Relaxed structures: PtAu

In PtAu, one Au atom in 12 (next to 8 Au and 4 Pt) was replaced by Zn or In. All runs used one cell of 24 atoms, in which the atoms and the lattice relaxed.

Zn substituting for Au (next to 8 Au and 4 Pt) in PtAu (P4/mmm), 1 in 12, relaxed in PBEsol (VASP):
{"group": "I4mm", "cell": {"a": 5.621, "c": 24.094}, "sites": [["Au", "2a", 0, 0, 0.3372], ["Au", "2a", 0, 0, 0.6629], ["Au", "2a", 0, 0, 0.8371], ["Au", "4b", 0, 0.5, 0.1633], ["Au", "4b", 0, 0.5, 0.3365], ["Au", "8c", 0.2477, 0.2477, 0.2487], ["Pt", "2a", 0, 0, 0.0004], ["Pt", "2a", 0, 0, 0.5007], ["Pt", "4b", 0, 0.5, 0.0009], ["Pt", "8c", 0.2475, 0.2475, 0.0805], ["Pt", "8c", 0.2499, 0.2499, 0.4214], ["Zn", "2a", 0, 0, 0.1577]]}

In substituting for Au (next to 8 Au and 4 Pt) in PtAu (P4/mmm), 1 in 12, relaxed in PBEsol (VASP):
{"group": "I4mm", "cell": {"a": 5.656, "c": 24.132}, "sites": [["Au", "2a", 0, 0, 0.338], ["Au", "2a", 0, 0, 0.6627], ["Au", "2a", 0, 0, 0.8379], ["Au", "4b", 0, 0.5, 0.1628], ["Au", "4b", 0, 0.5, 0.3375], ["Au", "8c", 0.25, 0.25, 0.2505], ["In", "2a", 0, 0, 0.1603], ["Pt", "2a", 0, 0, 0.4991], ["Pt", "2a", 0, 0, 0.9998], ["Pt", "4b", 0, 0.5, 0.4998], ["Pt", "8c", 0.2497, 0.2497, 0.9212], ["Pt", "8c", 0.2497, 0.2497, 0.5788]]}
